Monoclinic AlNbO4 from first principles

The starting structure is that of SnO2 (Pa-3), with Sn replaced by equal parts of Al and Nb in one ordered arrangement.

How was it computed?
VASP relaxed the cell in PBE, with PBE PAW potentials (O, Al, Nb_sv), a 520 eV cutoff, Gaussian smearing of 0.1 eV. That geometry also served for the hybrid HSE06@PBE (GPAW). A copy was also relaxed with the machine-learned potential SevenNet-0.

Computing times, on virtual CPUs of a shared server
Method | k-points | One run
PBE (VASP) | 7×7×7 | not given
revTPSS (VASP) | 7×7×7 | not given
HSE06@PBE (GPAW) | 4×4×4 | 5.8 min on 8 CPUs
SevenNet-0 | n/a | under 1 s on 1 CPU
One run is the wall time to compute the 12-atom cell from scratch, at fixed geometry with those k-points, plus any analysis of its bands, orbitals and charges, which differs between methods.

A machine-learned potential finds that this structure, once disturbed, distorts and gains at least 124 meV per atom.

Where are the atoms?
data_AlNbO4
_symmetry_space_group_name_H-M 'P21/c'
_symmetry_Int_Tables_number 14
_cell_length_a 4.851
_cell_length_b 4.911
_cell_length_c 4.859
_cell_angle_alpha 90
_cell_angle_beta 91.49
_cell_angle_gamma 90
loop_
_atom_site_label
_atom_site_fract_x
_atom_site_fract_y
_atom_site_fract_z
O1 0.3339 0.3347 0.3246
O2 0.8292 0.3438 0.1445
Al1 0.5 0 0.5
Nb1 0 0 0

What does the calculation predict?
Property | PBE | HSE06@PBE | SevenNet-0
Band gap (eV) | 1.69 | 3.56 | n/a
Formation energy (eV/atom) | −2.597 | n/a | −2.600
Volume per atom (Å³) | 9.64 | n/a | 9.58
Bulk modulus (GPa) | n/a | n/a | 253

In PBE the gap is indirect; the valence edge is mainly O p; the conduction edge is mainly Nb d.

What has been measured?
A sample of this composition has been made, with a cell that fits C2/m (Powder Diffraction, 1991).

What is known of its stability?
At 0 K, SevenNet-0 finds it unstable, with imaginary vibration at the zone centre (down to 199i cm⁻¹).